Computed properties of Pt2AuSn4 (R-3m)

The starting structure is a calculated one from the Open Quantum Materials Database.

The geometry is from r2SCAN (VASP, 450 eV cutoff) under symmetry constraints. Values from the machine-learned potential PET-OMat-S follow a separate relaxation.

Computing times, on virtual CPUs of a shared Intel Xeon server
Method | k-points | One run
r2SCAN (VASP) | 10×10×10 | not given
r2SCAN (GPAW) | 10×10×10 | 20 min on 8 CPUs
r2SCAN-L (VASP) | 10×10×10 | not given
TPSS (VASP) | 10×10×10 | not given
PET-OMat-S | n/a | under 1 s on 1 CPU
One run is the wall time to compute the 7-atom cell from scratch, at fixed geometry with those k-points, plus any analysis of its bands, orbitals and charges, which differs between methods.

The density of states is a broadened average over interpolated bands, and can be 20% or more from the value at the Fermi level itself.

data_Pt2AuSn4
_symmetry_space_group_name_H-M 'R-3m'
_symmetry_Int_Tables_number 166
_cell_length_a 4.401
_cell_length_b 4.401
_cell_length_c 27.667
_cell_angle_alpha 90
_cell_angle_beta 90
_cell_angle_gamma 120
loop_
_atom_site_label
_atom_site_fract_x
_atom_site_fract_y
_atom_site_fract_z
Sn1 0 0 0.2005
Sn2 0 0 0.3862
Pt1 0 0 0.0999
Au1 0 0 0

Property | Method and value
Formation energy (eV/atom) | r2SCAN gives −0.416, PET-OMat-S gives −0.433
Volume per atom (Å³) | r2SCAN gives 22.10, PET-OMat-S gives 22.85
Bulk modulus (GPa) | PET-OMat-S gives 91
Density of states at E_F (states/eV per atom) | r2SCAN gives 0.31

It has no band gap in r2SCAN.

At 0 K, PET-OMat-S finds no imaginary vibration in a supercell of 28 atoms.